Computed properties of Ni3Pt9Al4 (Amm2)

Ni3Pt9Al4 was modelled from Pt3Al (P4/mbm) by replacing 25% of the Pt by Pd in an ordered pattern, then replacing Pd by Ni.

How was it computed?
Structure relaxed by r2SCAN in the program VASP. Relaxed separately: the machine-learned potential SevenNet-l3i5.

Computing times, on virtual CPUs of a shared Intel Xeon server
Method | k-points | One run
r2SCAN (VASP) | 6×6×4 | 4 min on 12 CPUs
SevenNet-l3i5 | n/a | under 1 s on 1 CPU
One run is the wall time to compute the 16-atom cell from scratch, at fixed geometry with those k-points, plus any analysis of its bands, orbitals and charges, which differs between methods.

The properties listed below are for a state with no moment on Ni. The density of states is a broadened average over interpolated bands, and can be 20% or more from the value at the Fermi level itself.

What does the calculation predict?
Property | Method and value
Formation energy (eV/atom) | r2SCAN gives −0.698, SevenNet-l3i5 gives −0.692
Volume per atom (Å³) | r2SCAN gives 13.87, SevenNet-l3i5 gives 14.30
Bulk modulus (GPa) | SevenNet-l3i5 gives 209
Density of states within 0.4 eV of E_F (states/eV per atom) | r2SCAN gives 0.66

It has no band gap in r2SCAN, and the states at the Fermi level are mainly Pt d and Ni d.

What is known of its stability?
At 0 K, SevenNet-l3i5 finds no imaginary vibration in a supercell of 64 atoms.

Where are the atoms?
data_Ni3Pt9Al4
_symmetry_space_group_name_H-M 'Amm2'
_symmetry_Int_Tables_number 38
_cell_length_a 7.903
_cell_length_b 7.592
_cell_length_c 7.399
_cell_angle_alpha 90
_cell_angle_beta 90
_cell_angle_gamma 90
loop_
_atom_site_label
_atom_site_fract_x
_atom_site_fract_y
_atom_site_fract_z
Al1 0.2685 0 0.5018
Al2 0.2657 0 0.9996
Pt1 0.2508 0.2543 0.2473
Ni1 0 0 0.6916
Pt2 0 0 0.3196
Pt3 0 0.3113 0.4995
Pt4 0.5 0 0.7565
Pt5 0.5 0 0.2437
Ni2 0.5 0.2441 0.4988